Relaxed structures: MnNiSeS3

In MnNiSeS3, every Ni atom was replaced by Pd or Pt. Each began in the structure of MnNiSeS3, and the atoms and the lattice relaxed within its symmetry.

MnPdSeS3 (Cm), held on the lattice of MnNiSeS3, spin-polarized, relaxed in rev-vdW-DF2 (VASP):
{"group": "Cm", "cell": {"a": 11.555, "b": 3.379, "c": 5.907, "beta": 118.72}, "sites": [["Mn", "2a", 0.007, 0.5, 0.518], ["Pd", "2a", 0.0002, 0, 0.9933], ["S", "2a", 0.1257, 0.5, 0.2993], ["S", "2a", 0.1334, 0, 0.783], ["S", "2a", 0.3704, 0, 0.6936], ["Se", "2a", 0.3634, 0.5, 0.2128]]}
